Relaxed structures from a DFT study of P on Hf's site in HfSiO4 (I41/amd)

They can include metastable forms and reference structures, such as a clean host or a free molecule. Learned potentials proposed many of the starting structures, and made any amorphous part.

A periodic cell (Hf15O64PSi16, charge -1), relaxed in r2SCAN:
96
Lattice="6.5812 -6.5812 5.9708 6.5812 6.5812 5.9708 -6.5812 -6.5812 5.9708" pbc="T T T"
O -1.24 -1.578 2.662
O 1.199 -1.581 2.674
Si -0.028 -1.606 3.741
Hf 3.323 1.643 3.743
O 3.235 -2.855 4.122
O 3.284 -0.429 4.136
O -0.053 -2.836 4.802
O -0.059 -0.388 4.811
Hf 0.003 -4.928 5.232
Si 3.229 -1.648 5.229
O -4.5 -4.936 5.63
O -2.072 -4.934 5.642
O 2.094 -4.933 5.642
O 2.062 1.642 5.644
O 4.488 1.661 5.63
O 4.537 -4.902 5.656
O 1.958 -1.616 6.241
O 4.374 -1.715 6.332
P 6.885 -2.072 6.475
Si -3.285 -4.938 6.719
Si 3.306 -4.93 6.726
Hf -0.022 -1.636 6.728
Si 3.286 1.646 6.715
Hf 6.583 4.948 6.727
O 6.747 -3.699 7.035
O 6.583 -6.092 7.11
O -0.013 -3.719 7.11
O 6.616 0.593 7.084
O 0.001 -6.151 7.157
O 6.571 2.991 7.216
O -3.289 -6.153 7.794
O 3.304 -6.155 7.797
O -3.296 -3.726 7.804
O 3.273 -3.732 7.813
O 3.275 0.447 7.807
O 3.295 2.871 7.784
Hf -3.302 -8.225 8.217
Hf 3.284 -8.223 8.198
Si 0.001 -4.915 8.219
Si 6.614 -4.891 8.202
Hf 3.377 -1.648 8.165
Si 6.585 1.701 8.21
O -1.228 -8.282 8.633
O 1.213 -8.272 8.6
O -1.217 -1.658 8.638
O 1.22 -1.656 8.607
O 5.257 -1.659 8.826
O 7.888 -1.68 8.76
O 5.377 -4.85 9.242
O -1.234 -4.89 9.265
O 1.234 -4.879 9.264
O 7.813 -4.905 9.282
O 5.372 1.662 9.309
O 7.793 1.689 9.316
Si 0.002 -8.155 9.675
Hf 3.261 -4.905 9.703
Si 0.022 -1.683 9.695
Si 6.582 -1.626 9.695
Hf 3.31 1.618 9.69
Hf 9.851 1.662 9.704
O 3.301 -9.46 10.093
O 3.221 -7.02 10.143
O 3.241 -2.873 10.15
O 9.918 -2.858 10.142
O 9.919 -0.406 10.14
O 3.24 -0.404 10.151
O 0.039 -6.883 10.604
O 0.095 -9.373 10.835
O 0.008 -2.859 10.811
O 6.603 -2.839 10.818
O 0.012 -0.439 10.762
O 6.608 -0.411 10.806
Hf 0.012 -11.599 11.143
Si 3.27 -8.264 11.178
Hf 6.58 -4.901 11.2
Si 3.278 -1.64 11.195
Si 9.89 -1.633 11.204
Hf 0.002 -4.977 11.262
O 2.092 -4.914 11.6
O 4.514 -4.945 11.604
O 2.009 -8.442 12.252
O 4.434 -8.217 12.296
O 2.076 -1.628 12.301
O 4.501 -1.639 12.273
O 8.669 -1.634 12.273
O 11.097 -1.619 12.287
Si 3.294 -4.946 12.683
Hf 6.581 -1.636 12.669
O 6.555 -6.144 13.116
O 6.576 -3.715 13.095
O 3.272 -6.165 13.762
O 3.294 -3.73 13.765
Hf 3.27 -8.236 14.241
Si 6.575 -4.922 14.175
O 5.37 -4.899 15.271
O 7.788 -4.915 15.261

A periodic cell (Hf15O64PSi16, charge -3), relaxed in r2SCAN:
96
Lattice="6.5812 -6.5812 5.9708 6.5812 6.5812 5.9708 -6.5812 -6.5812 5.9708" pbc="T T T"
O -1.242 -1.582 2.694
O 1.221 -1.582 2.699
Hf 3.303 1.652 3.744
Si -0.013 -1.595 3.754
O 3.274 -2.868 4.14
O 3.284 -0.424 4.162
O -0.033 -2.819 4.818
O -0.035 -0.367 4.815
Hf 0.001 -4.912 5.246
Si 3.253 -1.655 5.242
O -4.498 -4.946 5.629
O 4.518 -4.934 5.646
O 4.492 1.675 5.634
O -2.074 -4.925 5.668
O 2.087 -4.926 5.662
O 2.076 1.638 5.653
P 6.822 -1.926 6.316
O 4.412 -1.731 6.337
O 1.991 -1.613 6.265
Si -3.298 -4.93 6.73
Si 3.306 -4.931 6.733
Si 3.299 1.634 6.727
Hf -0.011 -1.558 6.752
Hf 6.588 4.953 6.765
O 6.677 -3.733 6.922
O -0.003 -3.68 7.12
O 6.598 0.607 7.086
O 0.008 -6.105 7.162
O 6.577 -6.123 7.165
O 6.571 3.004 7.253
O 3.305 -6.15 7.811
O -3.303 -6.145 7.807
O -3.307 -3.714 7.806
O 3.287 -3.726 7.813
O 3.361 0.417 7.792
O 3.269 2.849 7.811
Hf -3.246 -8.225 8.243
Hf 3.252 -8.227 8.238
Si 0 -4.879 8.228
Si 6.601 -4.84 8.172
Hf 3.399 -1.65 8.198
Si 6.583 1.705 8.229
O 1.23 -1.651 8.636
O -1.226 -8.174 8.655
O 1.233 -8.208 8.661
O -1.216 -1.656 8.656
O 5.258 -1.666 8.886
O 7.92 -1.684 8.873
O -1.252 -4.827 9.25
O 5.37 -4.815 9.244
O 1.246 -4.832 9.258
O 7.803 -4.844 9.271
O 5.368 1.663 9.326
O 7.795 1.68 9.33
Hf 3.278 -4.91 9.714
Si 0.019 -1.691 9.718
Hf 3.287 1.596 9.707
Hf 9.875 1.62 9.711
O -0.075 -10.043 9.836
Si 6.59 -1.627 9.756
Si 0.014 -8.361 9.858
O 3.28 -9.462 10.123
O 3.257 -7.009 10.155
O 3.241 -2.881 10.169
O 9.933 -2.877 10.173
O 3.275 -0.422 10.177
O 9.884 -0.426 10.179
O -0.009 -6.823 10.501
O 0.008 -2.886 10.816
O 0.017 -0.499 10.841
O 6.599 -0.392 10.849
O 6.591 -2.834 10.883
Hf 0.008 -11.634 11.136
Si 3.287 -8.25 11.203
Hf -0.001 -5.005 11.239
Si 3.291 -1.654 11.222
Si 9.877 -1.653 11.234
Hf 6.58 -4.881 11.261
O 4.501 -4.952 11.617
O 2.086 -4.902 11.606
O 2.064 -8.357 12.294
O 4.482 -8.205 12.293
O 2.087 -1.648 12.321
O 4.509 -1.644 12.304
O 8.662 -1.648 12.314
O 11.086 -1.638 12.317
Si 3.28 -4.957 12.697
Hf 6.578 -1.612 12.782
O 6.572 -6.072 13.103
O 6.567 -3.699 13.146
O 3.19 -6.187 13.75
O 3.331 -3.746 13.785
Hf 3.233 -8.231 14.244
Si 6.559 -4.853 14.311
O 5.269 -5.334 15.212
O 7.868 -5.272 15.217

A periodic cell (Hf15O64PSi16, charge -2, atomic moments summing to 0.6 μB), relaxed in r2SCAN:
96
Lattice="6.5812 -6.5812 5.9708 6.5812 6.5812 5.9708 -6.5812 -6.5812 5.9708" pbc="T T T"
O -1.248 -1.604 2.677
O 1.203 -1.606 2.677
Si -0.025 -1.623 3.739
Hf 3.313 1.64 3.742
O 3.276 -2.864 4.133
O 3.294 -0.435 4.148
O -0.044 -2.851 4.802
O -0.045 -0.4 4.8
Hf -0.001 -4.939 5.232
Si 3.259 -1.656 5.242
O -4.501 -4.937 5.633
O 4.521 -4.913 5.65
O 4.501 1.638 5.639
O -2.075 -4.93 5.652
O 2.086 -4.941 5.65
O 2.073 1.639 5.651
O 1.976 -1.639 6.244
O 4.387 -1.696 6.373
Si -3.295 -4.936 6.725
Si 3.305 -4.936 6.728
P 6.827 -1.897 6.725
Hf -0.018 -1.645 6.717
Si 3.297 1.635 6.724
Hf 6.58 4.952 6.733
O 6.7 -3.693 7.049
O 6.577 -6.108 7.137
O -0.009 -3.719 7.115
O 6.627 0.546 7.077
O 0.004 -6.141 7.151
O 6.57 2.958 7.207
O -3.3 -6.155 7.799
O 3.304 -6.157 7.806
O -3.292 -3.729 7.816
O 3.277 -3.737 7.817
O 3.294 0.432 7.809
O 3.295 2.858 7.799
Hf -3.293 -8.23 8.214
Hf 3.266 -8.229 8.215
Si 0.001 -4.918 8.22
Si 6.605 -4.882 8.201
Hf 3.366 -1.653 8.195
Si 6.588 1.675 8.207
O -1.239 -8.224 8.572
O 1.213 -8.23 8.561
O -1.2 -1.658 8.63
O 1.228 -1.657 8.615
O 5.254 -1.667 8.888
O 7.978 -1.659 8.963
O -1.235 -4.881 9.264
O 1.236 -4.87 9.264
O 5.371 -4.86 9.262
O 7.806 -4.893 9.295
O 5.367 1.64 9.301
O 7.797 1.658 9.316
Si -0.012 -8.238 9.665
Hf 3.272 -4.92 9.713
Si 0.026 -1.675 9.709
Hf 3.291 1.616 9.707
Hf 9.872 1.642 9.707
Si 6.589 -1.637 9.755
O 3.247 -9.456 10.125
O 3.212 -7.02 10.157
O 3.222 -2.884 10.156
O 9.982 -2.882 10.167
O 3.233 -0.414 10.156
O 9.973 -0.409 10.165
O 0.006 -9.627 10.458
O 0.018 -6.901 10.529
O 0.006 -2.876 10.803
O 0.009 -0.451 10.79
O 6.576 -0.41 10.848
O 6.579 -2.862 10.859
Hf 0.009 -11.519 11.141
Si 3.234 -8.254 11.218
Hf 0.006 -5.014 11.229
Hf 6.579 -4.914 11.206
Si 3.27 -1.65 11.2
Si 9.903 -1.645 11.212
O 4.509 -4.955 11.615
O 2.087 -4.925 11.604
O 4.461 -8.227 12.282
O 4.492 -1.651 12.27
O 2.069 -1.64 12.304
O 8.669 -1.647 12.265
O 11.094 -1.635 12.316
O 2.045 -8.351 12.369
Si 3.287 -4.954 12.692
Hf 6.573 -1.643 12.694
O 6.569 -6.162 13.075
O 6.578 -3.737 13.128
O 3.262 -6.172 13.769
O 3.292 -3.735 13.769
Hf 3.287 -8.238 14.247
Si 6.577 -4.971 14.179
O 5.341 -5.043 15.226
O 7.814 -5.048 15.224

A periodic cell (Hf15O64PSi16, atomic moments summing to 0.8 μB), relaxed in r2SCAN:
96
Lattice="6.5812 -6.5812 5.9708 6.5812 6.5812 5.9708 -6.5812 -6.5812 5.9708" pbc="T T T"
O -1.209 -1.607 2.677
O 1.22 -1.606 2.677
Hf 3.312 1.644 3.737
Si 0.005 -1.619 3.757
O 3.332 -2.877 4.124
O 3.371 -0.445 4.157
O 0.005 -2.832 4.842
O 0.005 -0.404 4.83
Hf 0.006 -4.939 5.233
Si 3.402 -1.678 5.218
O -4.516 -4.929 5.639
O -2.08 -4.941 5.639
O 2.09 -4.941 5.641
O 4.527 -4.928 5.641
O 2.075 1.627 5.629
O 4.501 1.646 5.637
P 6.582 -1.969 6.204
O 4.73 -1.792 6.225
O 2.21 -1.652 6.32
Si -3.295 -4.941 6.72
Si 3.305 -4.94 6.721
Hf 0.005 -1.647 6.726
Si 3.292 1.627 6.715
Hf 6.584 4.943 6.744
O 6.585 -3.599 6.992
O 0.004 -6.16 7.134
O 6.587 -6.05 7.112
O 0.005 -3.727 7.146
O 6.587 0.535 7.085
O 6.588 2.937 7.173
O -3.301 -6.16 7.798
O 3.311 -6.161 7.797
O -3.287 -3.733 7.806
O 3.296 -3.731 7.806
O 3.316 0.415 7.797
O 3.29 2.851 7.789
Hf -3.3 -8.233 8.206
Hf 3.311 -8.233 8.202
Si 0.005 -4.951 8.224
Si 6.586 -4.805 8.172
Si 6.586 1.666 8.209
Hf 3.356 -1.661 8.251
O -1.221 -8.238 8.589
O 1.232 -8.238 8.59
O -1.208 -1.663 8.606
O 1.217 -1.663 8.608
O 5.265 -1.658 8.794
O 7.905 -1.658 8.795
O 5.372 -4.845 9.249
O 7.801 -4.844 9.248
O -1.209 -4.987 9.302
O 1.219 -4.987 9.303
O 5.375 1.674 9.31
O 7.798 1.673 9.309
Si 0.005 -8.194 9.602
Hf 3.28 -4.938 9.703
Si 0.003 -1.7 9.69
Si 6.585 -1.626 9.681
Hf 3.312 1.631 9.695
Hf 9.862 1.63 9.7
O 3.261 -9.457 10.094
O 3.224 -7.026 10.128
O 3.222 -2.876 10.142
O 9.95 -2.877 10.141
O 3.226 -0.423 10.141
O 9.947 -0.422 10.14
O 0.005 -9.423 10.762
O 0.005 -7.129 10.831
O 0.005 -2.885 10.798
O 6.584 -2.838 10.81
O 0.005 -0.472 10.776
O 6.585 -0.415 10.8
Hf 0.003 -11.635 11.151
Si 3.191 -8.259 11.189
Hf 6.588 -4.899 11.18
Si 3.266 -1.65 11.202
Si 9.906 -1.649 11.2
Hf 0.003 -4.962 11.274
O 4.517 -4.954 11.598
O 2.091 -4.936 11.605
O 1.866 -8.373 12.198
O 4.383 -8.232 12.291
O 2.064 -1.638 12.302
O 4.492 -1.649 12.267
O 8.68 -1.648 12.265
O 11.108 -1.637 12.3
Hf 6.588 -1.64 12.625
Si 3.3 -4.954 12.685
O 6.586 -6.161 13.102
O 6.586 -3.722 13.096
O 3.276 -6.166 13.768
O 3.301 -3.732 13.759
Hf 3.233 -8.243 14.223
Si 6.587 -4.941 14.167
O 5.378 -4.935 15.259
O 7.794 -4.936 15.26

A periodic cell (Hf15O64PSi16, charge +1), relaxed in r2SCAN:
96
Lattice="6.5812 -6.5812 5.9708 6.5812 6.5812 5.9708 -6.5812 -6.5812 5.9708" pbc="T T T"
O -1.218 -1.65 2.64
O 1.212 -1.65 2.636
Si -0.002 -1.649 3.714
Hf 3.298 1.634 3.737
O 3.421 -2.86 4.177
O 3.422 -0.437 4.176
O -0.001 -2.857 4.805
O -0.001 -0.443 4.805
Hf -0.001 -4.928 5.24
Si 3.541 -1.649 5.269
O -4.521 -4.93 5.632
O -2.084 -4.923 5.644
O 2.084 -4.927 5.643
O 4.52 -4.929 5.631
O 2.084 1.629 5.643
O 4.521 1.63 5.632
O 2.272 -1.649 6.321
O 4.818 -1.648 6.385
Si -3.311 -4.931 6.72
Si 3.31 -4.933 6.72
Hf 0.01 -1.648 6.676
Si 3.309 1.634 6.72
Hf 6.583 4.931 6.713
O -0.001 -6.125 7.14
O 6.58 -5.932 7.099
O 0 -3.689 7.092
O 6.58 2.637 7.1
O 6.591 -3.356 7.22
O 6.59 0.063 7.216
P 6.614 -1.648 7.294
O -3.304 -6.146 7.81
O 3.304 -6.147 7.812
O -3.344 -3.704 7.794
O 3.341 -3.709 7.794
O 3.34 0.411 7.794
O 3.305 2.849 7.812
Hf -3.261 -8.231 8.226
Hf 3.255 -8.23 8.232
Si -0.001 -4.893 8.192
Si 6.582 -4.757 8.216
Hf 3.265 -1.649 8.23
Si 6.582 1.462 8.217
O -1.214 -8.232 8.584
O 1.207 -8.232 8.583
O -1.198 -1.651 8.597
O 1.212 -1.65 8.597
O 5.453 -1.645 8.629
O 7.733 -1.644 8.643
O -1.231 -4.829 9.248
O 1.229 -4.829 9.248
O 5.367 -4.841 9.292
O 7.795 -4.842 9.294
O 5.366 1.543 9.293
O 7.795 1.543 9.295
Si -0.004 -8.232 9.7
Hf 3.281 -4.944 9.711
Si 0.008 -1.651 9.705
Hf 3.278 1.646 9.71
Hf 9.882 1.649 9.707
Si 6.584 -1.648 9.839
O 3.306 -2.855 10.113
O 9.867 -2.856 10.118
O 3.306 -0.442 10.114
O 9.867 -0.442 10.119
O 3.146 -9.442 10.153
O 3.146 -7.018 10.152
O -0.003 -9.564 10.574
O -0.003 -6.898 10.571
O 0.001 -2.856 10.801
O 6.582 -2.873 10.842
O 0.001 -0.446 10.801
O 6.582 -0.425 10.846
Hf 0.001 -11.49 11.105
Hf 0.001 -4.974 11.105
Si 3.025 -8.23 11.243
Hf 6.58 -4.951 11.209
Si 3.283 -1.649 11.208
Si 9.883 -1.649 11.213
O 4.497 -4.956 11.614
O 2.06 -4.95 11.604
O 4.289 -8.231 12.296
O 2.062 -1.649 12.277
O 4.502 -1.648 12.281
O 8.662 -1.649 12.282
O 11.104 -1.65 12.283
O 1.728 -8.229 12.355
Si 3.271 -4.949 12.691
Hf 6.579 -1.651 12.766
O 6.581 -6.191 13.062
O 6.581 -3.755 13.109
O 3.238 -6.175 13.765
O 3.276 -3.733 13.781
Hf 3.338 -8.229 14.213
Si 6.58 -4.987 14.161
O 5.351 -5.051 15.219
O 7.81 -5.05 15.218

A periodic cell (Hf15O64PSi16, atomic moments summing to 0.8 μB), relaxed in r2SCAN:
96
Lattice="6.5812 -6.5812 5.9708 6.5812 6.5812 5.9708 -6.5812 -6.5812 5.9708" pbc="T T T"
O -1.244 -1.63 2.636
O 1.189 -1.629 2.621
Si -0.026 -1.64 3.704
Hf 3.323 1.622 3.735
O 3.259 -2.866 4.117
O 3.275 -0.443 4.124
O -0.037 -2.855 4.785
O -0.038 -0.429 4.787
Hf 0.006 -4.922 5.226
Si 3.277 -1.658 5.22
O 2.088 -4.952 5.639
O -4.501 -4.94 5.625
O -2.069 -4.93 5.632
O 4.526 -4.922 5.632
O 2.082 1.639 5.642
O 4.513 1.63 5.632
O 4.408 -1.679 6.342
O 2.005 -1.649 6.256
Si 3.31 -4.951 6.714
Si -3.288 -4.938 6.709
Hf -0.002 -1.659 6.689
Si 3.305 1.641 6.716
Hf 6.582 4.917 6.698
O 0.004 -6.147 7.136
O 6.589 -6.007 7.092
O -0.006 -3.718 7.101
O 6.696 0.339 7.147
O 6.583 2.817 7.137
O 6.751 -3.493 7.221
P 6.935 -1.821 7.214
O -3.287 -6.153 7.789
O 3.311 -6.167 7.801
O -3.3 -3.718 7.792
O 3.29 -3.742 7.793
O 3.294 0.43 7.793
O 3.305 2.858 7.801
Hf 3.322 -1.657 8.125
Hf -3.285 -8.235 8.195
Hf 3.253 -8.234 8.216
Si 0.006 -4.922 8.205
Si 6.617 -4.856 8.223
Si 6.607 1.587 8.203
O -1.229 -8.255 8.601
O 1.194 -8.253 8.591
O -1.171 -1.662 8.623
O 1.243 -1.661 8.6
O 5.479 -1.686 8.566
O 7.778 -1.668 8.629
O -1.225 -4.884 9.259
O 1.235 -4.881 9.26
O 5.381 -4.865 9.267
O 7.818 -4.906 9.302
O 5.38 1.602 9.282
O 7.806 1.631 9.308
Si -0.019 -8.247 9.722
Hf 3.278 -4.926 9.694
Si 0.058 -1.675 9.709
Hf 3.301 1.62 9.692
Hf 9.875 1.653 9.701
Si 6.546 -1.645 9.789
O 3.208 -9.455 10.143
O 3.342 -2.866 10.096
O 9.871 -2.86 10.112
O 3.348 -0.438 10.097
O 9.867 -0.445 10.108
O 3.186 -7.024 10.161
O 0.014 -9.561 10.63
O 0.015 -6.925 10.594
O 0.02 -2.879 10.795
O 6.598 -2.872 10.807
O 0.02 -0.451 10.78
O 6.592 -0.417 10.798
Hf 0.013 -11.499 11.113
Si 3.161 -8.249 11.224
Hf 0.015 -5.034 11.189
Hf 6.588 -4.953 11.202
Si 3.308 -1.653 11.176
Si 9.877 -1.651 11.204
O 4.517 -4.964 11.602
O 2.093 -4.927 11.592
O 4.399 -8.234 12.29
O 4.518 -1.655 12.264
O 8.656 -1.651 12.273
O 2.085 -1.648 12.253
O 11.095 -1.645 12.268
O 1.947 -8.299 12.404
Si 3.297 -4.956 12.68
Hf 6.578 -1.651 12.745
O 6.572 -6.181 13.07
O 6.583 -3.75 13.098
O 3.274 -6.182 13.755
O 3.298 -3.743 13.763
Hf 3.418 -8.237 14.227
Si 6.584 -4.976 14.161
O 5.357 -5.016 15.224
O 7.81 -5.018 15.223

A periodic cell (Hf15O64PSi16, atomic moments summing to 0.8 μB), relaxed in r2SCAN:
96
Lattice="6.5812 -6.5812 5.9708 6.5812 6.5812 5.9708 -6.5812 -6.5812 5.9708" pbc="T T T"
O -1.227 -1.689 2.663
O 1.208 -1.691 2.662
Si -0.008 -1.673 3.74
Hf 3.247 1.678 3.709
O 3.299 -0.404 4.12
O 3.357 -2.844 4.158
O 0.009 -2.892 4.808
O 0.007 -0.456 4.82
Hf -0.025 -4.972 5.207
Si 3.343 -1.605 5.195
O -4.518 -4.938 5.624
O -2.088 -4.917 5.626
O 2.043 -4.915 5.619
O 4.468 -4.943 5.623
O 4.504 1.633 5.63
O 2.063 1.654 5.63
O 4.704 -1.444 6.213
O 2.201 -1.642 6.332
P 6.334 -1.185 6.292
Si -3.31 -4.921 6.705
Si 3.261 -4.915 6.704
Hf -0.033 -1.643 6.712
Si 3.277 1.65 6.71
Hf 6.555 4.946 6.737
O 6.464 0.293 7.018
O -0.017 -6.148 7.111
O 6.532 -3.819 7.084
O -0.01 -3.709 7.123
O 6.557 2.754 7.091
O 6.565 -6.233 7.183
O -3.314 -6.146 7.778
O 3.259 -6.136 7.783
O -3.315 -3.714 7.792
O 3.293 -3.698 7.787
O 3.281 0.434 7.792
O 3.278 2.869 7.788
Hf -3.315 -8.218 8.186
Hf 3.286 -8.219 8.201
Si 6.555 -4.951 8.202
Si -0.02 -4.931 8.181
Si 6.539 1.551 8.183
Hf 3.288 -1.629 8.283
O -1.236 -8.19 8.585
O 1.208 -8.196 8.598
O -1.246 -1.616 8.589
O 1.182 -1.616 8.611
O 5.248 -1.619 8.737
O 7.878 -1.628 8.809
O 7.77 1.541 9.229
O 5.33 1.577 9.249
O 5.345 -4.969 9.304
O -1.227 -4.936 9.277
O 1.186 -4.939 9.28
O 7.769 -4.946 9.3
Si -0.015 -8.305 9.622
Hf 3.292 -4.938 9.691
Si 6.547 -1.664 9.674
Si -0.046 -1.571 9.678
Hf 9.873 1.63 9.693
Hf 3.244 1.658 9.704
O 3.232 -9.427 10.109
O 3.27 -7 10.087
O 3.205 -2.869 10.135
O 9.916 -2.873 10.134
O 3.207 -0.418 10.137
O 9.912 -0.411 10.131
O -0.059 -9.445 10.732
O -0.057 -7.056 10.792
O 6.529 -2.877 10.789
O -0.036 -2.811 10.755
O -0.035 -0.402 10.8
O 6.53 -0.448 10.798
Hf -0.024 -4.79 11.111
Si 3.227 -8.202 11.193
Hf 6.558 -4.933 11.191
Si 3.24 -1.643 11.201
Si 9.869 -1.64 11.186
Hf -0.025 -11.469 11.264
O 2.019 -4.954 11.61
O 4.465 -4.927 11.602
O 4.474 -8.232 12.243
O 2.009 -8.103 12.27
O 2.029 -1.658 12.284
O 11.073 -1.654 12.29
O 4.462 -1.645 12.268
O 8.643 -1.642 12.256
Hf 6.558 -1.646 12.623
Si 3.25 -4.928 12.684
O 6.566 -6.143 13.087
O 6.558 -3.709 13.103
O 3.282 -6.133 13.768
O 3.248 -3.706 13.761
Hf 3.183 -8.209 14.16
Si 6.558 -4.932 14.181
O 5.336 -4.925 15.245
O 7.782 -4.92 15.245

A periodic cell (Hf15O64PSi16, charge -1), relaxed in r2SCAN:
96
Lattice="6.5812 -6.5812 5.9708 6.5812 6.5812 5.9708 -6.5812 -6.5812 5.9708" pbc="T T T"
O -1.217 -1.594 2.686
O 1.227 -1.585 2.671
Si 0.013 -1.62 3.748
Hf 3.302 1.67 3.75
O 3.273 -2.887 4.151
O 3.35 -0.446 4.199
O 0.042 -2.851 4.809
O 0.045 -0.406 4.825
Hf -0.021 -4.938 5.238
Si 3.297 -1.69 5.229
O 4.479 -4.938 5.649
O 4.47 1.661 5.643
O 2.049 -4.95 5.656
O -4.55 -4.917 5.665
O -2.111 -4.943 5.657
O 2.048 1.627 5.652
O 4.528 -1.85 6.349
O 2.124 -1.648 6.343
Si 3.263 -4.95 6.733
Si -3.325 -4.942 6.74
P 6.182 -2.029 6.736
Hf 0.002 -1.651 6.734
Si 3.271 1.625 6.728
Hf 6.562 4.95 6.73
O 6.566 -6.092 7.124
O -0.003 -3.728 7.12
O 6.363 -3.689 7.116
O 6.508 0.57 7.102
O -0.019 -6.16 7.162
O 6.585 2.979 7.221
O -3.322 -6.165 7.815
O 3.266 -6.164 7.81
O -3.295 -3.742 7.825
O 3.272 -3.735 7.818
O 3.297 0.398 7.8
O 3.269 2.839 7.811
Hf -3.289 -8.232 8.219
Hf 3.276 -8.235 8.226
Si -0.018 -4.926 8.229
Si 6.523 -4.916 8.237
Si 6.556 1.695 8.22
Hf 3.249 -1.667 8.276
O -1.224 -8.277 8.614
O 1.207 -8.291 8.643
O -1.23 -1.661 8.613
O 5.353 -1.744 8.633
O 1.201 -1.662 8.662
O 7.908 -1.676 8.843
O -1.254 -4.881 9.271
O 1.218 -4.888 9.274
O 5.326 -4.94 9.315
O 7.765 -4.865 9.27
O 7.772 1.642 9.317
O 5.348 1.69 9.328
Si -0.018 -8.206 9.725
Hf 3.239 -4.956 9.726
Si -0.045 -1.676 9.719
Si 6.589 -1.65 9.714
Hf 9.839 1.606 9.712
Hf 3.29 1.659 9.716
O 3.32 -9.445 10.11
O 3.28 -7.023 10.118
O 3.271 -2.861 10.142
O 3.283 -0.432 10.133
O 9.912 -2.885 10.164
O 9.91 -0.414 10.164
O -0.048 -6.887 10.597
O -0.109 -9.444 10.801
O -0.028 -2.863 10.822
O 6.518 -2.858 10.823
O -0.032 -0.43 10.777
O 6.498 -0.427 10.797
Hf -0.037 -11.544 11.16
Si 3.328 -8.237 11.217
Hf 6.563 -4.922 11.222
Si 9.869 -1.65 11.208
Si 3.272 -1.644 11.22
Hf -0.026 -5.003 11.26
O 4.497 -4.951 11.634
O 2.073 -4.927 11.613
O 4.613 -8.215 12.215
O 2.204 -8.282 12.336
O 8.634 -1.651 12.273
O 2.053 -1.623 12.285
O 4.481 -1.648 12.299
O 11.066 -1.638 12.317
Si 3.273 -4.941 12.704
Hf 6.565 -1.649 12.705
O 6.589 -6.161 13.123
O 6.568 -3.732 13.11
O 3.289 -6.14 13.795
O 3.261 -3.718 13.774
Hf 3.211 -8.237 14.147
Si 6.57 -4.942 14.189
O 5.352 -4.942 15.264
O 7.782 -4.934 15.275

A periodic cell (Hf15O64PSi16, charge -1), relaxed in r2SCAN:
96
Lattice="6.5812 -6.5812 5.9708 6.5812 6.5812 5.9708 -6.5812 -6.5812 5.9708" pbc="T T T"
O -1.223 -1.59 2.636
O 1.218 -1.59 2.636
Si -0.003 -1.618 3.706
Hf 3.319 1.649 3.73
O 3.269 -2.857 4.122
O 3.298 -0.43 4.139
O -0.004 -2.842 4.777
O -0.005 -0.41 4.79
Hf 0.001 -4.905 5.215
Si 3.271 -1.651 5.222
O -4.509 -4.926 5.625
O -2.075 -4.933 5.633
O 2.078 -4.935 5.634
O 4.511 -4.925 5.627
O 2.067 1.644 5.642
O 4.492 1.672 5.617
O 2.008 -1.633 6.261
O 4.382 -1.702 6.368
Si -3.294 -4.938 6.707
Si 3.297 -4.939 6.708
Hf -0.001 -1.646 6.704
Si 3.294 1.651 6.707
Hf 6.58 4.96 6.686
O 0 -6.141 7.13
O 6.581 -6.072 7.102
O 0 -3.718 7.099
O 6.589 0.545 7.12
O 6.601 -3.625 7.209
P 6.617 -1.911 7.169
O 6.58 2.97 7.174
O -3.295 -6.154 7.784
O 3.296 -6.156 7.785
O -3.283 -3.735 7.796
O 3.282 -3.734 7.795
O 3.296 0.441 7.788
O 3.294 2.868 7.785
Hf 3.273 -1.647 8.145
Hf -3.281 -8.222 8.201
Hf 3.279 -8.222 8.2
Si 0 -4.918 8.207
Si 6.585 -4.928 8.238
Si 6.582 1.714 8.202
O -1.214 -8.24 8.597
O 1.212 -8.24 8.597
O -1.212 -1.652 8.613
O 1.216 -1.652 8.61
O 5.418 -1.73 8.612
O 7.738 -1.728 8.604
O -1.234 -4.883 9.251
O 1.234 -4.884 9.252
O 5.361 -4.917 9.291
O 7.804 -4.923 9.296
O 5.37 1.682 9.3
O 7.793 1.685 9.301
Si -0.001 -8.231 9.724
Hf 3.264 -4.929 9.697
Si 0.004 -1.663 9.7
Hf 3.301 1.646 9.687
Hf 9.863 1.65 9.69
Si 6.574 -1.653 9.769
O 3.306 -9.44 10.096
O 3.275 -7.013 10.117
O 3.32 -2.855 10.099
O 9.844 -2.854 10.097
O 3.337 -0.427 10.094
O 9.827 -0.427 10.091
O 0.002 -9.556 10.616
O 0.003 -6.903 10.587
O 0.002 -2.865 10.786
O 6.583 -2.868 10.815
O 0.002 -0.426 10.76
O 6.582 -0.41 10.774
Hf 0 -11.481 11.131
Si 3.298 -8.236 11.196
Hf 0 -5.03 11.234
Hf 6.582 -4.948 11.209
Si 3.304 -1.64 11.175
Si 9.859 -1.639 11.176
O 2.091 -4.91 11.586
O 4.515 -4.94 11.612
O 4.558 -8.216 12.241
O 2.086 -1.624 12.25
O 11.078 -1.623 12.247
O 2.185 -8.295 12.349
O 4.517 -1.642 12.26
O 8.647 -1.641 12.26
Si 3.288 -4.933 12.677
Hf 6.582 -1.641 12.734
O 6.58 -6.158 13.079
O 6.581 -3.732 13.107
O 3.283 -6.145 13.757
O 3.289 -3.716 13.756
Hf 3.322 -8.23 14.129
Si 6.581 -4.956 14.171
O 5.352 -4.992 15.227
O 7.81 -4.992 15.228
